Crystal record: NiCu2Ru6 (Immm)

NiCu2Ru6 was modelled from NiCu8 (I4/mmm) by replacing 75% of the Cu by Ru in an ordered pattern.

r2SCAN: meta-GGA DFT (VASP), gave the structure
PET-OMat-S: machine-learned potential, relaxed for itself

Computing times, on virtual CPUs of a shared Intel Xeon server
Method | k-points | One run
r2SCAN (VASP) | 10×10×10 | not given
r2SCAN (GPAW) | 10×10×10 | 16 min on 8 CPUs
PET-OMat-S | n/a | under 1 s on 1 CPU
PBEsol+DMFT (w2dynamics) | 10×10×10 | not given
One run is the wall time to compute the 9-atom cell from scratch, at fixed geometry with those k-points, plus any analysis of its bands, orbitals and charges, which differs between methods. DMFT's k-points and times are for primitive cells, which can have fewer atoms, and one run covers its bands and all the iterations of its loop.

The properties listed below are for a state with no moment on Ni. The density of states is a broadened average over interpolated bands, and can be 20% or more from the value at the Fermi level itself.

The crystal is orthorhombic (Immm). Its primitive cell in POSCAR format:
NiCu2Ru6
1.0
-3.9226 4.0474 1.8219
3.9226 -4.0474 1.8219
3.9226 4.0474 -1.8219
Ni Ru Cu
1 6 2
Direct
0 0 0
0.3347 0.3325 0.6673
0.6653 0.6675 0.3327
0.3347 0.6675 0.0022
0.6653 0.3325 0.9978
0 0.3273 0.3273
0 0.6727 0.6727
0.3337 0 0.3337
0.6663 0 0.6663

Method | Formation energy (eV/atom) | Volume per atom (Å³) | Bulk modulus (GPa) | Density of states within 0.4 eV of E_F (states/eV per atom)
r2SCAN | 0.135 | 12.86 | n/a | 0.83
PET-OMat-S | 0.142 | 13.09 | 233 | n/a

It has no band gap in r2SCAN, and the states at the Fermi level are mainly Ru d. Dynamical mean-field theory (PBEsol+DMFT in w2dynamics; U = 9.4 eV and J = 0.98 eV on Cu d; U = 8.5 eV and J = 0.93 eV on Ni d; U = 4.7 eV and J = 0.62 eV on Ru d) describes the paramagnet at 600 K. Such results depend on U and J. The paramagnet is a Fermi liquid. It has a mass enhancement of 1.3 and no large unscreened d moment.

At 0 K, PET-OMat-S finds no imaginary vibration in a supercell of 72 atoms. In r2SCAN it is unstable against its elements.